Relaxed structures: Al2Cu

Films of Al2Cu with (100) faces were cut to different thicknesses. Each has the bulk's composition, and bare surfaces. Indices refer to the conventional cell of the ordered crystal (C2/m). On the cubic axes of the simpler crystal in which Al and Cu aren't told apart, (100) is of the type {110}. The in-plane lattice was held at the bulk's, and all atoms relaxed.

Al2Cu (C2/m), relaxed in PBEsol (GPAW):
{"group": "C2/m", "cell": {"a": 8.634, "b": 2.827, "c": 7.646, "beta": 112.52}, "sites": [["Al", "2a", 0, 0, 0], ["Al", "2c", 0, 0, 0.5], ["Al", "4i", 0.1711, 0.5, 0.3221], ["Cu", "4i", 0.1631, 0.5, 0.8368]]}

The (100) surface of Al2Cu (C2/m), 4.0 Å film, relaxed in PBEsol (GPAW):
6
Lattice="7.6451 0 0 0 2.8277 0 0 0 15.716" pbc="T T F"
Al 3.529 0 6.087
Cu 7.352 0 7.077
Al 1.619 1.414 7.858
Al 5.441 1.414 7.858
Cu 3.53 0 8.639
Al 7.354 0 9.629

The (100) surface of Al2Cu (C2/m), 8.0 Å film, relaxed in PBEsol (GPAW):
12
Lattice="7.6451 0 0 0 2.8277 0 0 0 19.6954" pbc="T T F"
Al 3.279 0 6.382
Cu 7.374 0 6.959
Al 5.369 1.414 7.531
Al 1.557 1.414 7.965
Cu 3.396 0 9.078
Al 7.327 0 9.435
Al 5.174 1.414 10.26
Cu 1.46 1.414 10.617
Al 3.3 0 11.731
Al 7.132 0 12.164
Cu 5.127 1.414 12.736
Al 1.578 1.414 13.313

The (100) surface of Al2Cu (C2/m), 11.9 Å film, relaxed in PBEsol (GPAW):
18
Lattice="7.6451 0 0 0 2.8277 0 0 0 23.6749" pbc="T T F"
Al 3.392 0 6.496
Cu 7.425 0 6.853
Al 5.458 1.414 7.586
Al 1.574 1.414 7.947
Cu 3.332 0 9.204
Al 7.275 0 9.29
Al 5.107 1.414 10.381
Cu 1.408 1.414 10.623
Al 3.237 0 11.837
Al 7.06 0 11.837
Cu 5.067 1.414 13.052
Al 1.368 1.414 13.294
Al 6.845 0 14.384
Cu 3.143 0 14.471
Al 4.901 1.414 15.728
Al 1.017 1.414 16.089
Cu 6.695 0 16.822
Al 3.083 0 17.179

The (100) surface of Al2Cu (C2/m), 15.9 Å film, relaxed in PBEsol (GPAW):
24
Lattice="7.6451 0 0 0 2.8277 0 0 0 27.6544" pbc="T T F"
Al 3.438 0 6.432
Cu 7.43 0 6.852
Al 5.477 1.414 7.597
Al 1.608 1.414 7.882
Cu 3.416 0 9.119
Al 7.333 0 9.305
Al 5.146 1.414 10.371
Cu 1.482 1.414 10.542
Al 3.272 0 11.809
Al 7.004 0 11.882
Cu 5.019 1.414 13.125
Al 1.35 1.414 13.157
Cu 3.075 0 14.529
Al 6.744 0 14.498
Al 1.09 1.414 15.773
Al 4.822 1.414 15.846
Cu 6.611 0 17.112
Al 2.948 0 17.284
Al 0.76 1.414 18.349
Cu 4.678 1.414 18.535
Al 6.486 0 19.773
Al 2.616 0 20.057
Cu 0.664 1.414 20.802
Al 4.656 1.414 21.222
